Relaxed structures: Pb4SnS3Te2

A uniaxial stress strained Pb4SnS3Te2 along [110]. Positive strain is tensile. The atoms and the rest of the lattice relaxed, so that the only stress is the imposed one.

Pb4SnS3Te2 (I4mm), -2% uniaxial strain along [110], relaxed in LDA (VASP):
{"group": "Fmm2", "cell": {"a": 5.961, "b": 6.083, "c": 30.317}, "sites": [["Pb", "4a", 0, 0, 0.1959], ["Pb", "4a", 0, 0, 0.4124], ["Pb", "4a", 0, 0, 0.6007], ["Pb", "4a", 0, 0, 0.792], ["S", "4a", 0, 0, 0.0961], ["S", "4a", 0, 0, 0.5052], ["S", "4a", 0, 0, 0.6952], ["Sn", "4a", 0, 0, 0.0069], ["Te", "4a", 0, 0, 0.2987], ["Te", "4a", 0, 0, 0.8969]]}

Pb4SnS3Te2 (I4mm), -1% uniaxial strain along [110], relaxed in LDA (VASP):
{"group": "Fmm2", "cell": {"a": 6.022, "b": 6.083, "c": 30.241}, "sites": [["Pb", "4a", 0, 0, 0.1958], ["Pb", "4a", 0, 0, 0.4116], ["Pb", "4a", 0, 0, 0.6006], ["Pb", "4a", 0, 0, 0.7925], ["S", "4a", 0, 0, 0.0963], ["S", "4a", 0, 0, 0.5048], ["S", "4a", 0, 0, 0.6953], ["Sn", "4a", 0, 0, 0.0067], ["Te", "4a", 0, 0, 0.2988], ["Te", "4a", 0, 0, 0.8977]]}

Pb4SnS3Te2 (I4mm), +1% uniaxial strain along [110], relaxed in LDA (VASP):
{"group": "Fmm2", "cell": {"a": 6.082, "b": 6.143, "c": 30.132}, "sites": [["Pb", "4a", 0, 0, 0.2068], ["Pb", "4a", 0, 0, 0.3997], ["Pb", "4a", 0, 0, 0.5897], ["Pb", "4a", 0, 0, 0.8045], ["S", "4a", 0, 0, 0.3045], ["S", "4a", 0, 0, 0.4957], ["S", "4a", 0, 0, 0.9034], ["Sn", "4a", 0, 0, 0.9936], ["Te", "4a", 0, 0, 0.101], ["Te", "4a", 0, 0, 0.7011]]}

Pb4SnS3Te2 (I4mm), +2% uniaxial strain along [110], relaxed in LDA (VASP):
{"group": "Fmm2", "cell": {"a": 6.08, "b": 6.204, "c": 30.1}, "sites": [["Pb", "4a", 0, 0, 0.2066], ["Pb", "4a", 0, 0, 0.3997], ["Pb", "4a", 0, 0, 0.59], ["Pb", "4a", 0, 0, 0.8046], ["S", "4a", 0, 0, 0.3045], ["S", "4a", 0, 0, 0.4959], ["S", "4a", 0, 0, 0.9033], ["Sn", "4a", 0, 0, 0.9936], ["Te", "4a", 0, 0, 0.1006], ["Te", "4a", 0, 0, 0.7012]]}

Pb4SnS3Te2 (I4mm), +2% uniaxial strain along [110], other dimensions held, relaxed in LDA (VASP):
{"group": "Fmm2", "cell": {"a": 6.083, "b": 6.204, "c": 30.188}, "sites": [["Pb", "4a", 0, 0, 0.2065], ["Pb", "4a", 0, 0, 0.3996], ["Pb", "4a", 0, 0, 0.5897], ["Pb", "4a", 0, 0, 0.8045], ["S", "4a", 0, 0, 0.3047], ["S", "4a", 0, 0, 0.4958], ["S", "4a", 0, 0, 0.9035], ["Sn", "4a", 0, 0, 0.9934], ["Te", "4a", 0, 0, 0.1009], ["Te", "4a", 0, 0, 0.7014]]}
